Relaxed structures: GaBNSb

In GaBNSb, every B atom was replaced by Al, P or In. Each began in the structure of GaBNSb, and the atoms and the lattice relaxed within its symmetry.

GaPNSb (P3m1), held on the lattice of GaBNSb, relaxed in PBEsol (VASP):
{"group": "P3m1", "cell": {"a": 3.446, "c": 5.833}, "sites": [["Ga", "1a", 0, 0, 0.578], ["N", "1b", "1/3", "2/3", 0.6105], ["P", "1b", "1/3", "2/3", 0.9047], ["Sb", "1a", 0, 0, 0.1569]]}
